Crystal record: CsK2Cl3 (Immm)

The starting structure is a calculated one from the Alexandria database (agm003427757).

How was it computed?
HSE06: hybrid DFT, gave the structure
r2SCAN: meta-GGA DFT, relaxed for itself
r2SCAN+SOC: meta-GGA DFT, at the HSE06 geometry
PET-MAD-S 1.6: machine-learned potential, relaxed for itself

Computing times, on virtual CPUs of a shared AMD EPYC server
Method | k-points | One run
HSE06 | 6×6×6 | 39 s on 4 CPUs
r2SCAN | 6×6×6 | 46 s on 1 CPU
r2SCAN+SOC | 6×6×6 | 43 s on 2 CPUs
HSE12 | 4×4×4 | 32 s on 2 CPUs
PET-MAD-S 1.6 | n/a | under 1 s on 1 CPU
One run is the wall time to compute the 6-atom cell from scratch, at fixed geometry with those k-points, plus any analysis of its bands, orbitals and charges, which differs between methods. Semilocal runs correct the energies, forces and stresses of HSE12 for a coarse k-mesh, and a single run's time leaves them out.

Where are the atoms?
Orthorhombic, Immm (No. 71), with a = 4.622 Å, b = 6.675 Å, c = 14.010 Å
Cl 2d (0, 1/2, 0), 4j (1/2, 0, 0.1827)
K 4i (0, 0, 0.3337)
Cs 2a (0, 0, 0)

Cs has 6 Cl at 3.34 to 3.45 Å; K has 6 Cl at 3.13 to 3.35 Å.

What does the calculation predict?
Property | Method and value
Band gap (eV) | HSE06 gives 6.15, r2SCAN gives 5.55, r2SCAN+SOC gives 5.45
Formation energy (eV/atom) | HSE06 gives −2.069, r2SCAN gives −2.218, PET-MAD-S 1.6 gives −2.238
Volume per atom (Å³) | HSE06 gives 36.02, r2SCAN gives 35.28, PET-MAD-S 1.6 gives 35.15
Bulk modulus (GPa) | PET-MAD-S 1.6 gives 16
Harmonic-mean electron mass (m_e) | r2SCAN gives 0.446, r2SCAN+SOC gives 0.448
Shear modulus (GPa) | PET-MAD-S 1.6 gives 9
Debye temperature from elasticity (K) | PET-MAD-S 1.6 gives 195
Highest TO phonon at Γ (cm⁻¹) | PET-MAD-S 1.6 gives 161

In HSE06 the gap is nearly direct.

What is known of its stability?
At 0 K, PBEsol in a DFT program finds no imaginary vibration at the zone centre.